Relaxed structures: Si2C3

In Si2C3, every Si atom was replaced by Ge or Sn. Each began in the structure of Si2C3, and the atoms and the lattice relaxed within its symmetry.

Si2C3 (C2/m), relaxed in r2SCAN (VASP):
{"group": "C2/m", "cell": {"a": 15.691, "b": 3.016, "c": 4.38, "beta": 106.05}, "sites": [["C", "4i", 0.0494, 0.5, 0.6392], ["C", "4i", 0.1544, 0.5, 0.5761], ["C", "4i", 0.2403, 0.5, 0.878], ["Si", "4i", 0.0537, 0, 0.8823], ["Si", "4i", 0.165, 0, 0.3238]]}

Ge2C3 (C2/m), unstable to distortion according to a learned potential, relaxed in r2SCAN (VASP):
{"group": "C2/m", "cell": {"a": 15.829, "b": 3.135, "c": 4.561, "beta": 106.16}, "sites": [["C", "4i", 0.0487, 0.5, 0.4639], ["C", "4i", 0.1502, 0.5, 0.7156], ["C", "4i", 0.2375, 0.5, 0.5986], ["Ge", "4i", 0.0542, 0, 0.2238], ["Ge", "4i", 0.1664, 0, 0.0011]]}

Ge2C3 (C2/m), unstable to distortion according to a learned potential, relaxed in PBEsol (VASP):
{"group": "C2/m", "cell": {"a": 15.693, "b": 3.115, "c": 4.563, "beta": 106.22}, "sites": [["C", "4i", 0.0485, 0.5, 0.4659], ["C", "4i", 0.1491, 0.5, 0.7109], ["C", "4i", 0.2372, 0.5, 0.595], ["Ge", "4i", 0.0545, 0, 0.2243], ["Ge", "4i", 0.1673, 0, 0.9994]]}

Ge2C3 (C2/m), held on the lattice of Si2C3, relaxed in r2SCAN (VASP):
{"group": "C2/m", "cell": {"a": 15.692, "b": 3.016, "c": 4.38, "beta": 106.05}, "sites": [["C", "4i", 0.0488, 0.5, 0.63], ["C", "4i", 0.151, 0.5, 0.5866], ["C", "4i", 0.2377, 0.5, 0.8828], ["Ge", "4i", 0.055, 0, 0.8884], ["Ge", "4i", 0.1673, 0, 0.3309]]}

Ge2C3 (C2/m), held on the lattice of Si2C3, relaxed in PBEsol (VASP):
{"group": "C2/m", "cell": {"a": 15.555, "b": 3.001, "c": 4.396, "beta": 106.4}, "sites": [["C", "4i", 0.0485, 0.5, 0.6277], ["C", "4i", 0.1499, 0.5, 0.5889], ["C", "4i", 0.2373, 0.5, 0.8852], ["Ge", "4i", 0.0553, 0, 0.8884], ["Ge", "4i", 0.1682, 0, 0.3343]]}
